AgAuGa2Se4 (Ama2)

This crystal was built from AgAuGa2Se4 (I-4) by rearranging the Ga and Au atoms into a pattern of space group Ama2.

r2SCAN: meta-GGA DFT (VASP), gave the structure
PBEsol: plane-wave DFT (GPAW), relaxed for itself
PET-MAD-S 1.6: machine-learned potential, relaxed for itself

Computing times, on virtual CPUs of a shared Intel Xeon server
Method | k-points | One run
r2SCAN (VASP) | 5×5×4 | not given
PBEsol (GPAW) | 5×5×4 | 2.6 min on 6 CPUs
PET-MAD-S 1.6 | n/a | under 1 s on 1 CPU
One run is the wall time to compute the 16-atom cell from scratch, at fixed geometry with those k-points, plus any analysis of its bands, orbitals and charges, which differs between methods.

A machine-learned potential finds that this structure, once disturbed, distorts and gains at least 19 meV per atom. The density of states is a broadened average over interpolated bands, and can be 20% or more from the value at the Fermi level itself.

Property | r2SCAN | PBEsol | PET-MAD-S 1.6
Formation energy (eV/atom) | −0.394 | −0.299 | −0.401
Volume per atom (Å³) | 25.03 | 24.77 | 25.01
Density of states within 0.4 eV of E_F (states/eV per atom) | 0.17 | 0.20 | n/a

It has no band gap in r2SCAN, and the states at the Fermi level are mainly Se p and Au d.

At 0 K, PET-MAD-S 1.6 finds it unstable, with imaginary vibration at the zone centre (down to 33i cm⁻¹). In r2SCAN another ordering, of space group C2, lies 66 meV/atom lower.

{"space_group": "Ama2 (No. 40)", "abc_angstrom": [8.464, 8.363, 11.315], "angles": [90, 90, 90], "sites": [["Ga", "4b", 0.25, 0.2791, 0.2522], ["Ga", "4a", 0, 0, 0.5128], ["Au", "4a", 0, 0, 0.9867], ["Se", "8c", 0.0179, 0.2534, 0.1249], ["Se", "4b", 0.25, 0.0075, 0.8704], ["Se", "4b", 0.25, 0.0276, 0.3838], ["Ag", "4b", 0.75, 0.2287, 0.2442]]}